Relaxed structures from a DFT study of interstitial Ru in HfSiO4 (I41/amd)

They can include metastable forms and reference structures, such as a clean host or a free molecule. Learned potentials proposed many of the starting structures, and made any amorphous part.

A periodic cell (Hf16O64RuSi16, charge +1, net moment 1 μB), relaxed in HSE06:
97
Lattice="6.5812 -6.5812 5.9708 6.5812 6.5812 5.9708 -6.5812 -6.5812 5.9708" pbc="T T T"
O -1.225 -1.712 2.627
O 1.202 -2.03 2.661
Ru 1.446 -0.02 2.914
Si -0.065 -1.744 3.743
Hf 3.365 1.73 3.742
O 3.35 -2.861 4.139
O 3.19 -0.422 4.137
O -0.069 -0.466 4.796
O -0.058 -2.892 4.86
Hf 0.008 -4.95 5.223
Si 3.268 -1.66 5.219
O 4.528 -4.981 5.642
O -2.069 -4.917 5.601
O 2.094 -4.927 5.628
O 4.499 1.646 5.628
O 2.074 1.655 5.608
O -4.51 -4.939 5.663
O 2.053 -1.671 6.286
O 4.491 -1.597 6.273
Si -3.257 -4.927 6.695
Si 3.305 -4.938 6.708
Hf -0.021 -1.651 6.737
Hf 6.573 -1.613 6.686
Si 3.277 1.644 6.703
Hf 6.571 4.874 6.7
O 6.482 -3.691 7.043
O 0.003 -6.145 7.123
O 0.003 -3.721 7.147
O 6.588 0.427 7.122
O 6.55 2.824 7.087
O 6.629 -6.153 7.307
O -3.156 -6.163 7.745
O 3.3 -6.143 7.796
O -3.245 -3.724 7.785
O 3.305 -3.718 7.775
O 3.276 0.434 7.779
O 3.28 2.859 7.775
Hf -3.212 -8.316 8.145
Hf 3.283 -8.227 8.204
Si 0.014 -4.936 8.204
Si 6.496 -4.777 8.206
Hf 3.282 -1.644 8.201
Si 6.584 1.637 8.198
O -1.192 -8.216 8.601
O 1.222 -8.211 8.603
O 5.362 -1.65 8.611
O 7.785 -1.659 8.61
O -1.214 -1.614 8.635
O 1.208 -1.62 8.631
O 7.786 -4.588 9.236
O -1.186 -4.93 9.298
O 1.221 -4.941 9.281
O 5.348 -4.849 9.315
O 5.37 1.645 9.265
O 7.797 1.652 9.273
Si 0.017 -8.216 9.68
Hf 3.274 -4.936 9.702
Si 0 -1.618 9.711
Si 6.574 -1.639 9.688
Hf 3.301 1.649 9.688
Hf 9.874 1.636 9.693
O 3.283 -9.442 10.107
O 3.3 -7.016 10.111
O 3.266 -2.858 10.101
O 9.907 -2.825 10.116
O 3.294 -0.428 10.113
O 9.861 -0.417 10.109
O 0.007 -9.433 10.739
O -0.003 -7.007 10.758
O -0.003 -2.847 10.775
O 6.567 -2.834 10.792
O 0.011 -0.423 10.819
O 6.584 -0.426 10.763
Hf 0.013 -11.491 11.144
Si 3.285 -8.231 11.187
Hf 0.012 -4.939 11.188
Hf 6.559 -4.896 11.22
Si 3.285 -1.649 11.176
Si 9.881 -1.615 11.192
O 4.503 -4.955 11.608
O 2.077 -4.944 11.607
O 4.513 -1.688 12.241
O 2.065 -8.236 12.256
O 4.489 -8.229 12.277
O 2.084 -1.656 12.273
O 8.666 -1.634 12.26
O 11.092 -1.621 12.265
Si 3.292 -4.972 12.676
Hf 6.596 -1.633 12.664
O 6.595 -6.139 13.085
O 6.582 -3.719 13.095
O 3.278 -6.173 13.756
O 3.328 -3.767 13.753
Hf 3.283 -8.223 14.167
Si 6.588 -4.936 14.17
O 5.378 -4.945 15.249
O 7.797 -4.931 15.251

A periodic cell (Hf16O64RuSi16), relaxed in HSE06:
97
Lattice="6.5812 -6.5812 5.9708 6.5812 6.5812 5.9708 -6.5812 -6.5812 5.9708" pbc="T T T"
Ru 1.761 0.198 1.651
O -1.201 -1.648 2.642
O 1.207 -1.898 2.699
Si -0.009 -1.709 3.745
Hf 3.366 1.621 3.709
O 3.336 -2.887 4.198
O 3.316 -0.461 4.207
O 0.026 -0.449 4.769
O -0.07 -2.883 4.857
Hf -0.065 -4.958 5.25
Si 3.297 -1.67 5.272
O -4.499 -4.554 5.428
O -2.144 -4.97 5.627
O 4.475 -4.926 5.63
O 2.059 1.623 5.604
O 4.494 1.641 5.638
O 2.047 -4.94 5.66
O 2.066 -1.68 6.32
O 4.504 -1.644 6.347
Si -3.427 -4.926 6.673
Si 3.273 -4.923 6.722
Hf -0.012 -1.667 6.727
Hf 6.585 -1.63 6.715
Si 3.262 1.639 6.696
Hf 6.529 4.871 6.719
O 6.506 -3.692 7.103
O 6.577 0.421 7.146
O 6.545 2.825 7.124
O -0.003 -6.162 7.159
O 6.321 -6.135 7.154
O -0.021 -3.735 7.151
O 3.303 -6.133 7.802
O -3.254 -3.727 7.796
O 3.288 -3.715 7.812
O 3.267 0.43 7.772
O 3.265 2.863 7.763
O -2.835 -6.173 7.907
Hf 3.304 -8.207 8.206
Si 0.005 -4.941 8.225
Si 6.458 -4.857 8.195
Hf 3.286 -1.627 8.235
Si 6.572 1.63 8.226
Hf -3.203 -8.289 8.31
O -1.151 -8.276 8.627
O 1.251 -8.225 8.639
O 7.788 -1.655 8.615
O 1.204 -1.637 8.63
O 5.36 -1.656 8.657
O -1.213 -1.645 8.65
O 7.8 -4.979 9.143
O 1.226 -4.941 9.291
O 5.347 -4.856 9.343
O 5.358 1.641 9.291
O 7.777 1.634 9.304
O -1.155 -4.872 9.355
Si 0.04 -8.224 9.709
Hf 3.265 -4.912 9.732
Si 6.589 -1.661 9.709
Si 0.006 -1.633 9.718
Hf 9.845 1.618 9.721
Hf 3.273 1.705 9.68
O 3.392 -9.367 10.053
O 3.294 -6.97 10.135
O 9.861 -2.877 10.115
O 9.858 -0.451 10.122
O 3.281 -0.395 10.126
O 3.237 -2.828 10.161
O -0.026 -9.427 10.778
O 0.01 -7.006 10.778
O 6.633 -2.89 10.766
O 0.029 -2.846 10.802
O 6.577 -0.456 10.795
O 0.013 -0.426 10.804
Hf 0.001 -11.491 11.148
Si 3.307 -8.207 11.185
Hf 6.563 -4.963 11.217
Hf 0.002 -4.939 11.213
Si 9.854 -1.667 11.188
Si 3.31 -1.593 11.21
O 2.069 -4.921 11.635
O 4.496 -4.94 11.634
O 2.078 -8.238 12.247
O 4.504 -8.207 12.281
O 4.521 -1.692 12.272
O 11.07 -1.671 12.26
O 8.653 -1.644 12.273
O 2.088 -1.504 12.313
Si 3.285 -4.955 12.71
Hf 6.59 -1.659 12.693
O 6.538 -6.166 13.079
O 6.57 -3.742 13.088
O 3.27 -6.173 13.773
O 3.292 -3.752 13.79
Hf 3.291 -8.258 14.172
Si 6.547 -4.957 14.161
O 7.768 -4.976 15.205
O 5.353 -4.949 15.258

A periodic cell (Hf16O64RuSi16, charge -1, net moment 1 μB), relaxed in HSE06:
97
Lattice="6.5812 -6.5812 5.9708 6.5812 6.5812 5.9708 -6.5812 -6.5812 5.9708" pbc="T T T"
O -1.22 -1.672 2.645
O 1.218 -1.769 2.665
Si -0.012 -1.648 3.721
Hf 3.25 1.636 3.732
O 3.254 -0.453 4.141
O 3.297 -2.876 4.15
O -0.029 -2.854 4.811
O 0.036 -0.425 4.784
Hf -0.022 -4.929 5.226
Si 3.281 -1.658 5.223
O -4.48 -4.757 5.538
O -2.093 -4.937 5.622
O 2.046 -4.945 5.644
O 4.443 -4.9 5.58
O 4.495 1.604 5.629
O 2.074 1.576 5.697
O 2.073 -1.673 6.3
O 4.495 -1.646 6.294
Hf 6.5 4.874 6.643
Si -3.307 -4.907 6.709
Si 3.277 -4.947 6.701
Hf 6.574 -1.69 6.72
Hf -0.01 -1.645 6.696
Si 3.304 1.607 6.728
O 6.161 -6.171 7.016
O -0.01 -6.15 7.141
O -0.016 -3.727 7.132
O 6.538 -3.723 7.136
O 6.588 0.395 7.138
O 6.533 2.808 7.102
Ru -5.016 -6.41 7.37
O 3.281 -6.167 7.769
O -2.988 -6.145 7.83
O -3.253 -3.711 7.801
O 3.309 -3.741 7.781
O 3.32 0.402 7.812
O 3.298 2.834 7.789
Hf -3.252 -8.303 8.231
Hf 3.288 -8.243 8.203
Si 0.003 -4.935 8.218
Hf 3.289 -1.667 8.208
Si 6.572 1.618 8.2
Si 6.759 -4.921 8.265
O -1.196 -8.26 8.638
O 1.222 -8.244 8.632
O -1.223 -1.652 8.593
O 1.211 -1.69 8.607
O 5.357 -1.632 8.625
O 7.781 -1.662 8.653
O 5.438 -4.982 9.294
O -1.19 -4.921 9.314
O 1.238 -4.945 9.271
O 5.367 1.632 9.283
O 7.789 1.657 9.271
O 7.763 -4.456 9.539
Si 0.015 -8.255 9.71
Hf 3.352 -4.959 9.675
Si -0.012 -1.677 9.666
Si 6.554 -1.635 9.718
Hf 3.282 1.643 9.694
Hf 9.86 1.627 9.694
O 3.312 -9.428 10.085
O 3.282 -7.017 10.111
O 3.343 -2.883 10.083
O 9.905 -2.865 10.112
O 3.246 -0.455 10.147
O 9.845 -0.445 10.118
O -0.046 -2.89 10.741
O -0.007 -0.465 10.727
O -0.017 -9.463 10.78
O 0.009 -7.037 10.775
O 6.578 -0.399 10.77
O 6.435 -2.781 10.86
Hf -0.044 -11.547 11.218
Si 3.284 -8.235 11.182
Hf 0.001 -4.967 11.179
Hf 6.579 -4.888 11.208
Si 3.287 -1.698 11.188
Si 9.829 -1.666 11.184
O 4.492 -4.956 11.6
O 2.073 -4.944 11.605
O 2.066 -1.871 12.236
O 2.073 -8.252 12.264
O 4.498 -8.226 12.251
O 8.615 -1.669 12.254
O 11.022 -1.692 12.267
O 4.475 -1.643 12.291
Si 3.283 -4.967 12.676
Hf 6.552 -1.637 12.702
O 6.559 -6.171 13.107
O 6.567 -3.731 13.122
O 3.272 -6.181 13.75
O 3.33 -3.774 13.776
Hf 3.279 -8.244 14.177
Si 6.573 -4.961 14.182
O 7.797 -4.975 15.23
O 5.361 -4.967 15.259

A periodic cell (Hf16O64RuSi16, charge -2), relaxed in HSE06:
97
Lattice="6.5812 -6.5812 5.9708 6.5812 6.5812 5.9708 -6.5812 -6.5812 5.9708" pbc="T T T"
Ru 1.631 0.148 1.485
O -1.201 -1.643 2.623
O 1.214 -1.845 2.672
Si -0.008 -1.665 3.72
Hf 3.215 1.599 3.654
O 3.313 -2.892 4.171
O 3.262 -0.475 4.175
O -0.058 -2.862 4.82
O 0.048 -0.436 4.777
Hf -0.08 -4.94 5.242
Si 3.286 -1.678 5.244
O -2.175 -4.992 5.63
O 4.464 -4.916 5.594
O 4.494 1.594 5.623
O 2.039 -4.942 5.652
O 2.056 1.553 5.698
O 2.07 -1.694 6.311
O 4.496 -1.654 6.317
Si -3.528 -4.921 6.64
Si 3.284 -4.939 6.696
Hf -0.015 -1.651 6.694
Hf 6.577 -1.696 6.722
Si 3.299 1.6 6.709
Hf 6.516 4.871 6.656
O 6.225 -6.188 7.038
O -0.009 -6.157 7.148
O -0.037 -3.736 7.131
O 6.589 0.388 7.144
O 6.519 2.8 7.104
O 6.548 -3.723 7.152
O 3.284 -6.156 7.77
O -3.277 -3.725 7.769
O 3.312 -3.735 7.787
O 3.327 0.399 7.797
O 3.295 2.839 7.764
O -2.961 -6.185 7.878
Hf 3.307 -8.226 8.185
Si -0.008 -4.94 8.222
Hf 3.289 -1.651 8.224
Si 6.58 1.613 8.207
Hf -3.244 -8.292 8.259
Si 6.8 -4.918 8.28
O -1.177 -8.271 8.635
O 1.237 -8.261 8.644
O -1.222 -1.657 8.599
O 1.204 -1.696 8.606
O 5.356 -1.633 8.637
O 7.78 -1.662 8.654
O 5.449 -4.99 9.291
O -1.19 -4.919 9.322
O 1.236 -4.941 9.267
O 5.372 1.634 9.288
O 7.792 1.651 9.278
O 7.747 -4.389 9.562
Si 0.022 -8.268 9.718
Hf 3.356 -4.939 9.676
Si -0.012 -1.68 9.672
Si 6.555 -1.638 9.724
Hf 9.874 1.612 9.705
Hf 3.282 1.693 9.682
O 3.44 -9.355 10.015
O 3.275 -6.981 10.116
O 3.332 -2.862 10.098
O 9.913 -2.881 10.099
O 9.844 -0.459 10.115
O 3.224 -0.436 10.142
O -0.039 -2.894 10.745
O 0.011 -0.477 10.741
O -0.057 -9.463 10.792
O 0.012 -7.04 10.774
O 6.58 -0.4 10.773
O 6.416 -2.775 10.873
Si 3.3 -8.219 11.165
Hf -0.016 -4.97 11.184
Hf 6.574 -4.888 11.208
Si 3.283 -1.665 11.199
Si 9.833 -1.685 11.172
Hf 0.064 -11.567 11.271
O 2.113 -10.965 11.328
O 2.065 -4.93 11.611
O 4.484 -4.948 11.601
O 2.075 -8.242 12.236
O 2.062 -1.847 12.248
O 8.618 -1.678 12.245
O 4.498 -8.216 12.253
O 11.031 -1.69 12.254
O 4.476 -1.641 12.296
Si 3.276 -4.969 12.683
Hf 6.549 -1.646 12.704
O 6.532 -6.182 13.092
O 6.563 -3.743 13.126
O 3.266 -6.194 13.744
O 3.336 -3.781 13.784
Hf 3.277 -8.277 14.167
Si 6.558 -4.982 14.182
O 7.801 -5.029 15.193
O 5.36 -4.988 15.263

A periodic cell (Hf16O64RuSi16, charge -3, net moment 1 μB), relaxed in HSE06:
97
Lattice="6.5812 -6.5812 5.9708 6.5812 6.5812 5.9708 -6.5812 -6.5812 5.9708" pbc="T T T"
Ru 1.616 0.18 1.537
O -1.197 -1.643 2.629
O 1.222 -1.814 2.679
Hf 3.196 1.6 3.632
Si -0.006 -1.65 3.719
O 3.3 -2.898 4.176
O 3.265 -0.473 4.176
O -0.047 -2.853 4.817
O 0.041 -0.427 4.785
Hf -0.073 -4.934 5.239
Si 3.283 -1.678 5.234
O -2.166 -5.006 5.619
O 4.471 -4.926 5.595
O 4.502 1.589 5.644
O 2.04 -4.947 5.654
O 2.05 1.553 5.707
O 2.069 -1.689 6.308
O 4.492 -1.655 6.313
Si -3.525 -4.941 6.636
Hf 6.571 4.892 6.65
Si 3.289 -4.945 6.69
Hf 6.574 -1.686 6.712
Hf -0.013 -1.647 6.695
Si 3.298 1.596 6.71
O -0.007 -6.151 7.148
O 6.193 -6.158 7.079
O -0.041 -3.735 7.126
O 6.591 0.389 7.146
O 6.542 2.796 7.104
O 6.525 -3.695 7.171
O 3.277 -6.153 7.775
O -3.268 -3.717 7.752
O 3.311 -3.738 7.773
O 3.325 0.398 7.802
O 3.293 2.834 7.765
O -2.943 -6.161 7.902
Hf -3.249 -8.294 8.215
Hf 3.322 -8.227 8.176
Si -0.012 -4.935 8.223
Hf 3.289 -1.658 8.219
Si 6.588 1.617 8.204
Si 6.771 -4.883 8.306
O -1.168 -8.267 8.627
O 1.243 -8.262 8.647
O -1.226 -1.656 8.584
O 1.197 -1.701 8.607
O 5.359 -1.609 8.632
O 7.775 -1.655 8.656
O 5.43 -4.974 9.315
O -1.186 -4.914 9.325
O 1.236 -4.932 9.26
O 5.376 1.636 9.284
O 7.792 1.649 9.283
O 7.714 -4.328 9.579
Si 0.024 -8.272 9.717
Hf 3.344 -4.94 9.675
Si -0.027 -1.684 9.668
Si 6.55 -1.629 9.725
Hf 9.89 1.616 9.709
Hf 3.284 1.687 9.685
O 3.454 -9.356 10.008
O 3.286 -6.988 10.111
O 3.388 -2.866 10.057
O 9.915 -2.871 10.099
O 3.194 -0.46 10.14
O 9.84 -0.455 10.113
O -0.065 -2.9 10.727
O -0.021 -0.478 10.727
O -0.048 -9.467 10.793
O 0.009 -7.04 10.77
O 6.583 -0.392 10.773
O 6.389 -2.754 10.886
Si 3.302 -8.224 11.16
Hf -0.023 -4.959 11.183
Hf 6.572 -4.874 11.221
Si 3.256 -1.699 11.197
Si 9.839 -1.677 11.175
Hf 0.113 -11.592 11.321
O 2.137 -10.928 11.329
O 2.069 -4.973 11.597
O 4.481 -4.944 11.61
O 2.079 -8.238 12.231
O 4.501 -8.217 12.244
O 2.069 -2.132 12.178
O 8.614 -1.679 12.241
O 11.028 -1.668 12.262
O 4.464 -1.619 12.286
Si 3.268 -4.977 12.684
Hf 6.545 -1.636 12.71
O 6.536 -6.178 13.099
O 6.568 -3.741 13.133
O 3.262 -6.205 13.74
O 3.348 -3.806 13.798
Hf 3.273 -8.283 14.169
Si 6.563 -4.98 14.192
O 7.81 -5.033 15.196
O 5.361 -4.99 15.256

A periodic cell (Hf16O64RuSi16, charge -4), relaxed in HSE06:
97
Lattice="6.5812 -6.5812 5.9708 6.5812 6.5812 5.9708 -6.5812 -6.5812 5.9708" pbc="T T T"
O 1.282 -1.642 2.649
O -1.167 -1.682 2.658
Si 0.065 -1.652 3.728
Hf 3.348 1.641 3.707
O 3.385 -2.864 4.097
O 3.316 -0.443 4.132
O 0.048 -0.407 4.732
O 0.085 -2.877 4.767
Hf -0.033 -4.957 5.221
Si 3.334 -1.667 5.189
O -2.154 -5.115 5.542
O -4.522 -4.954 5.616
O 4.519 -4.972 5.624
O 2.109 -4.884 5.634
O 2.086 1.648 5.636
O 4.511 1.644 5.593
O 2.106 -1.679 6.227
O 4.491 -1.728 6.312
Si -3.295 -4.975 6.679
Si 3.308 -4.937 6.718
Hf 6.596 -1.645 6.685
Si 3.328 1.668 6.67
Hf 6.553 4.923 6.723
O -0.46 -3.875 6.899
Hf 0.089 -1.844 6.887
O 0.105 -6.134 7.032
O 6.594 -6.148 7.118
O 6.584 -3.746 7.079
O 6.692 2.847 7.176
O 6.674 0.363 7.259
O -3.286 -3.745 7.735
O -3.321 -6.17 7.766
O 3.26 -6.155 7.791
O 3.463 -3.72 7.764
O 3.379 0.468 7.75
O 3.342 2.865 7.758
Hf 3.359 -1.594 8.137
Hf -3.222 -8.229 8.19
Hf 3.287 -8.248 8.203
Si 0.145 -4.891 8.217
Si 6.593 -4.937 8.19
Si 6.645 1.629 8.214
O 1.283 -1.2 8.513
O 1.266 -8.417 8.553
O -1.128 -8.054 8.607
O 5.429 -1.668 8.601
O 7.868 -1.725 8.648
O -1.205 -1.626 8.669
Ru 1.561 -3.258 8.963
O -1.249 -4.962 9.206
O 7.825 -4.907 9.244
O 5.389 -4.955 9.271
O 7.849 1.647 9.303
O 5.398 1.652 9.267
O 0.879 -6.186 9.396
Si 0.145 -7.853 9.685
Hf 3.243 -5.073 9.71
Si 6.629 -1.689 9.684
Hf 3.31 1.596 9.664
Hf 9.887 1.632 9.704
Si 0.021 -1.877 9.786
O 3.357 -7.138 10.101
O 9.912 -2.858 10.119
O 3.332 -0.477 10.088
O 9.884 -0.432 10.122
O 3.356 -9.53 10.151
O 3.461 -2.918 10.155
O 0.127 -9.298 10.715
O 6.605 -0.465 10.735
O 6.578 -2.889 10.767
O 0.064 -0.502 10.789
O -0.364 -7.022 11.042
Hf 0.053 -4.892 11.012
Hf 0.022 -11.494 11.134
O -0.558 -2.808 11.055
Si 3.357 -8.309 11.213
Hf 6.576 -4.983 11.18
Si 3.316 -1.68 11.178
Si 9.894 -1.641 11.194
O 2.09 -5.05 11.615
O 4.505 -5.008 11.605
O 2.099 -1.699 12.245
O 8.648 -1.693 12.215
O 2.128 -8.224 12.263
O 4.548 -8.246 12.294
O 4.517 -1.633 12.278
O 11.009 -1.489 12.359
Si 3.305 -4.978 12.679
Hf 6.612 -1.629 12.695
O 6.53 -6.146 13.041
O 6.542 -3.735 13.083
O 3.329 -3.744 13.731
O 3.315 -6.162 13.785
Si 6.587 -4.964 14.135
Hf 3.354 -8.248 14.172
O 7.815 -4.943 15.203
O 5.398 -4.943 15.251

A periodic cell (Hf16O64RuSi16, charge +6), relaxed in HSE06:
97
Lattice="6.5812 -6.5812 5.9708 6.5812 6.5812 5.9708 -6.5812 -6.5812 5.9708" pbc="T T T"
O -1.176 -1.48 2.674
O 1.173 -1.476 2.676
Si 0 -2.53 3.17
Hf 3.37 1.631 3.702
O 3.242 -2.869 4.103
O 3.288 -0.436 4.121
O -0.004 -0.271 4.635
O 0 -2.968 4.677
Si 3.263 -1.658 5.191
Hf -0.002 -5.011 5.267
O -2.098 -4.966 5.641
O 2.095 -4.966 5.64
O 2.082 1.631 5.61
O 4.554 1.665 5.633
O -4.553 -5.002 5.656
O 4.551 -5 5.659
O 2.02 -1.639 6.238
O 4.483 -1.66 6.272
Hf 6.58 4.866 6.435
Hf 6.585 -1.622 6.579
Si -3.318 -4.97 6.71
Si 3.313 -4.971 6.71
Hf 0 -1.718 6.717
Si 3.318 1.621 6.699
O 6.577 0.492 7.045
O -0.002 -6.154 7.138
O -0.002 -3.739 7.078
O 6.584 -3.673 7.121
O 6.577 -6.288 7.189
O -3.315 -6.183 7.792
O 3.307 -6.185 7.791
O -3.309 -3.754 7.788
O 3.302 -3.756 7.789
O 3.288 0.401 7.767
O 3.342 2.828 7.787
O 6.582 3.059 7.78
Hf -3.228 -8.26 8.191
Hf 3.226 -8.262 8.189
Si -0.004 -4.922 8.17
Hf 3.25 -1.668 8.172
Si 6.581 1.462 8.3
O -1.205 -8.238 8.61
O 1.203 -8.239 8.61
O 5.415 -1.848 8.589
O 7.758 -1.795 8.581
O -1.203 -1.714 8.58
O 1.203 -1.715 8.581
Si 6.559 -3.713 8.72
Ru 6.577 -6.421 8.912
O -1.2 -4.955 9.25
O 5.412 -4.908 9.157
O 7.729 -4.903 9.156
O 1.191 -4.955 9.251
O 5.365 1.422 9.339
O 7.795 1.423 9.339
Si -0.001 -1.693 9.642
Si -0.001 -8.274 9.673
Hf 3.201 -4.953 9.675
Si 6.588 -1.52 9.672
Hf 3.281 1.594 9.708
Hf 9.88 1.596 9.709
O 3.34 -9.452 10.072
O 3.293 -7.019 10.09
O 3.304 -2.905 10.092
O 9.853 -2.902 10.09
O 3.31 -0.493 10.084
O 9.859 -0.489 10.086
O 6.59 -3.043 10.355
O -0.001 -7.054 10.723
O -0.001 -0.478 10.731
O 0 -9.456 10.761
O -0.001 -2.921 10.759
O 6.576 -0.517 10.864
Hf -0.004 -5.058 11.058
Hf -0.001 -11.479 11.155
Si 3.321 -8.241 11.159
Si 3.313 -1.696 11.172
Si 9.848 -1.695 11.171
Hf 6.58 -4.864 11.475
O 2.022 -4.918 11.605
O 4.496 -4.947 11.582
O 2.1 -8.242 12.238
O 4.563 -8.22 12.207
O 4.546 -1.727 12.241
O 8.614 -1.725 12.239
O 2.08 -1.69 12.251
O 11.08 -1.692 12.252
Si 3.259 -4.957 12.671
Hf 6.58 -1.576 12.784
O 6.581 -6.16 13.115
O 6.581 -3.713 13.136
O 3.293 -6.177 13.738
O 3.234 -3.751 13.759
Hf 3.329 -8.245 14.141
Si 6.58 -4.962 14.227
O 5.368 -4.938 15.272
O 7.792 -4.94 15.271

A periodic cell (Hf16O64RuSi16, charge +5, net moment 1 μB), relaxed in HSE06:
97
Lattice="6.5812 -6.5812 5.9708 6.5812 6.5812 5.9708 -6.5812 -6.5812 5.9708" pbc="T T T"
O -1.189 -1.583 2.689
O 1.185 -1.583 2.69
Ru -0.002 -0.021 2.966
Si -0.002 -2.628 3.165
Hf 3.357 1.635 3.709
O 3.249 -2.874 4.106
O 3.283 -0.438 4.116
O -0.002 -3.028 4.681
O -0.003 -0.323 4.743
Si 3.263 -1.66 5.187
Hf -0.001 -5.057 5.27
O -2.099 -4.969 5.645
O 2.096 -4.97 5.645
O 2.083 1.66 5.624
O 4.543 1.681 5.622
O -4.554 -4.977 5.666
O 4.552 -4.976 5.667
O 2.026 -1.647 6.236
O 4.482 -1.654 6.258
Hf 6.58 4.888 6.433
Hf 6.58 -1.567 6.633
Si -3.318 -4.964 6.716
Si 3.315 -4.964 6.716
Hf -0.002 -1.707 6.689
Si 3.317 1.642 6.701
O 6.578 0.543 6.987
O -0.001 -3.743 7.067
O 6.579 -6.3 7.159
O -0.001 -6.162 7.154
O 6.583 -3.596 7.222
O 6.58 3.018 7.743
O -3.298 -6.186 7.787
O 3.296 -6.186 7.787
O 3.328 -3.75 7.797
O -3.332 -3.75 7.797
O 3.261 0.424 7.766
O 3.355 2.84 7.795
Hf -3.225 -8.259 8.193
Hf 3.221 -8.259 8.193
Si -0.001 -4.912 8.168
Hf 3.273 -1.643 8.163
Si 6.58 1.438 8.289
O 5.367 -1.469 8.538
O 7.792 -1.459 8.537
O -1.203 -8.263 8.631
O 1.2 -8.263 8.631
O -1.209 -1.711 8.568
O 1.206 -1.71 8.568
Si 6.58 -3.995 8.738
O 5.393 -5.039 9.213
O 7.767 -5.041 9.214
O -1.203 -4.942 9.243
O 1.2 -4.942 9.243
O 5.367 1.42 9.336
O 7.793 1.421 9.336
Si -0.002 -1.687 9.622
Si 6.58 -1.481 9.585
Si -0.002 -8.293 9.705
Hf 3.221 -4.946 9.681
Hf 3.274 1.6 9.711
Hf 9.886 1.6 9.71
O 3.329 -9.455 10.077
O 3.296 -7.019 10.087
O 6.584 -3.061 10.131
O 3.354 -2.883 10.08
O 9.803 -2.883 10.079
O 3.261 -0.468 10.107
O 9.901 -0.467 10.107
O -0.002 -7.044 10.72
O -0.001 -2.909 10.742
O -0.002 -0.471 10.71
O -0.001 -9.462 10.807
O 6.578 -0.585 10.887
Hf -0.001 -5.038 11.044
Hf -0.001 -11.498 11.185
Si 3.315 -8.241 11.157
Si 3.316 -1.685 11.172
Si 9.843 -1.685 11.172
Hf 6.58 -4.931 11.441
O 2.035 -4.902 11.593
O 4.496 -4.92 11.594
O 2.096 -8.235 12.229
O 4.552 -8.229 12.207
O 2.082 -1.703 12.25
O 4.543 -1.723 12.252
O 8.616 -1.722 12.252
O 11.077 -1.704 12.25
Si 3.263 -4.939 12.672
Hf 6.58 -1.586 12.8
O 6.58 -6.153 13.134
O 6.58 -3.715 13.102
O 3.32 -6.156 13.737
O 3.223 -3.741 13.765
Hf 3.305 -8.224 14.134
Si 6.58 -4.937 14.223
O 5.372 -4.913 15.277
O 7.788 -4.914 15.276

A periodic cell (Hf16O64RuSi16, charge +6), relaxed in DD-RSH-CAM:
97
Lattice="6.5812 -6.5812 5.9708 6.5812 6.5812 5.9708 -6.5812 -6.5812 5.9708" pbc="T T T"
O -1.169 -1.564 2.697
O 1.16 -1.56 2.703
Ru -0.005 -0.029 2.967
Si -0.005 -2.638 3.164
Hf 3.367 1.636 3.706
O 3.245 -2.862 4.103
O 3.273 -0.443 4.116
O -0.005 -3.011 4.676
O -0.016 -0.31 4.657
Si 3.253 -1.658 5.188
Hf 0 -5.055 5.27
O -2.113 -4.967 5.647
O 2.113 -4.97 5.645
O 2.081 1.656 5.628
O 4.534 1.679 5.617
O -4.564 -4.987 5.668
O 4.567 -4.978 5.676
O 2.013 -1.639 6.229
O 4.466 -1.655 6.257
Hf 6.577 4.841 6.4
Hf 6.58 -1.57 6.631
Si -3.329 -4.964 6.715
Si 3.326 -4.965 6.716
Hf -0.002 -1.742 6.736
Si 3.317 1.641 6.701
O 6.572 0.551 6.999
O 0 -6.15 7.148
O 0 -3.759 7.078
O 6.575 -6.314 7.249
O 6.603 -3.61 7.229
O -3.309 -6.178 7.787
O 3.31 -6.181 7.786
O -3.343 -3.759 7.8
O 3.329 -3.761 7.801
O 3.272 0.431 7.766
O 3.352 2.834 7.79
O 6.579 3.021 7.764
Hf -3.213 -8.257 8.195
Hf 3.207 -8.259 8.194
Si -0.001 -4.922 8.174
Hf 3.277 -1.642 8.163
Si 6.583 1.438 8.298
O 5.379 -1.513 8.532
O 7.785 -1.427 8.531
O 1.19 -8.251 8.63
O -1.195 -8.249 8.63
O -1.2 -1.706 8.578
O 1.197 -1.705 8.578
Si 6.576 -3.995 8.738
O 5.411 -5.062 9.203
O 7.736 -5.078 9.208
O -1.196 -4.954 9.244
O 1.191 -4.956 9.246
O 5.379 1.427 9.342
O 7.787 1.437 9.34
Si -0.002 -1.679 9.629
Si 6.586 -1.479 9.576
Si -0.002 -8.282 9.702
Hf 3.207 -4.948 9.681
Hf 3.281 1.595 9.711
Hf 9.883 1.598 9.71
O 3.332 -9.445 10.074
O 3.307 -7.028 10.087
O 6.612 -3.064 10.104
O 3.344 -2.881 10.089
O 9.799 -2.875 10.082
O 3.268 -0.477 10.105
O 9.902 -0.472 10.11
O -0.003 -7.053 10.727
O -0.001 -2.913 10.733
O -0.003 -0.484 10.733
O -0.001 -9.448 10.796
O 6.569 -0.594 10.877
Hf -0.002 -5.062 11.043
Hf 0.001 -11.463 11.133
Si 3.324 -8.241 11.159
Si 3.312 -1.684 11.175
Si 9.844 -1.682 11.173
Hf 6.586 -4.887 11.472
O 2.044 -4.91 11.595
O 4.502 -4.919 11.596
O 2.11 -8.234 12.229
O 4.562 -8.224 12.202
O 2.076 -1.696 12.249
O 11.08 -1.705 12.247
O 4.531 -1.719 12.256
O 8.623 -1.714 12.252
Si 3.267 -4.938 12.671
Hf 6.577 -1.563 12.8
O 6.581 -6.141 13.112
O 6.582 -3.711 13.108
O 3.321 -6.146 13.738
O 3.227 -3.743 13.759
Hf 3.3 -8.218 14.133
Si 6.581 -4.944 14.214
O 5.382 -4.915 15.265
O 7.782 -4.921 15.263
